Orthorhombic NbNiIrPt from first principles

This crystal was derived from VFeIrPt (Pmmm) by replacing Fe by Ni, then replacing V by Nb.

Structure relaxed by r2SCAN in our DFT code. Relaxed separately: the hybrid HSE06 (our DFT code), PBEsol (our DFT code) and the machine-learned potential PET-OMat-S.

Computing times, on virtual CPUs of a shared AMD EPYC server
Method | k-points | One run
r2SCAN (our DFT code) | 10×9×9 | 43 s on 1 CPU
r2SCAN (VASP) | 10×9×9 | not given
PBEsol (our DFT code) | 10×9×9 | 33 s on 1 CPU
MS-B86bl (VASP) | 10×9×9 | not given
r2SCAN+rVV10 (our DFT code) | 10×9×9 | 25 s on 1 CPU
HSE06 (our DFT code) | 8×7×7 | 47 s on 2 CPUs
HISS (our DFT code) | 8×7×7 | 54 s on 2 CPUs
RPA@PBEsol (VASP) | n/a | not given
PET-OMat-S | n/a | under 1 s on 1 CPU
PBEsol+DMFT (w2dynamics) | 12×12×12 | not given
One run is the wall time to compute the 4-atom cell from scratch, at fixed geometry with those k-points, plus any analysis of its bands, orbitals and charges, which differs between methods. The RPA's time for a cell covers about twenty starts of its program, on the primitive cell and several k-meshes, which count as one run. DMFT's k-points and times are for primitive cells, which can have fewer atoms, and one run covers its bands and all the iterations of its loop.

The properties listed below are for a state with no moment on Ni. The Fermi velocity is from interpolated bands, which at times puts it 10 to 20% too low. HSE06 tends to make a metal's bands too wide and its moments too large, so a GGA is often nearer to measurement. The density of states is a broadened average over interpolated bands, and can be 20% or more from the value at the Fermi level itself.

The crystal is orthorhombic, Pmmm (No. 47), with a = 3.781 Å, b = 3.814 Å, c = 3.961 Å. Its sites are Nb 1a (0, 0, 0); Ni 1g (0, 1/2, 1/2); Ir 1f (1/2, 1/2, 0); Pt 1d (1/2, 0, 1/2).

At 0 K, r2SCAN finds no imaginary vibration at the zone centre. The RPA's numerical error is about 5 meV per atom in a crystal with a clear gap and 15 in one without (40 in a magnetic metal), or at times three times that, so it doesn't resolve smaller differences. Its formation energies count from magnetic elements whose own energies can be 0.1 to 0.2 eV per atom off. In RPA@PBEsol (VASP), at the r2SCAN geometry and so with some strain energy, this crystal's formation energy from the elements is −0.510 eV/atom.

Property | r2SCAN | HSE06 | PBEsol | PET-OMat-S
Formation energy (eV/atom) | −0.526 | −0.565 | −0.509 | −0.472
Volume per atom (Å³) | 14.28 | 14.11 | 14.08 | 14.64
Bulk modulus (GPa) | n/a | 285 | 284 | 251
Density of states at E_F (states/eV per atom) | 0.36 | 0.25 | 0.39 | n/a
Shear modulus (GPa) | n/a | 140 | 139 | 114
Debye temperature from elasticity (K) | n/a | 409 | 406 | 372
Highest phonon at Γ (cm⁻¹) | 193 | 202 | 197 | 188
Mean Fermi velocity (10⁵ m/s) | 3.7 | 4.7 | 3.5 | n/a

It has no band gap in r2SCAN, and the states at the Fermi level are mainly Nb d and Ni d. It has none in HSE06 or HISS either. Dynamical mean-field theory (PBEsol+DMFT in w2dynamics; U = 3 eV and J = 0.48 eV on Nb d; U = 8.5 eV and J = 0.93 eV on Ni d) describes the paramagnet at 600 K. Such results depend on U and J. The paramagnet is a Fermi liquid. It has a mass enhancement of 1.2 and no large unscreened d moment.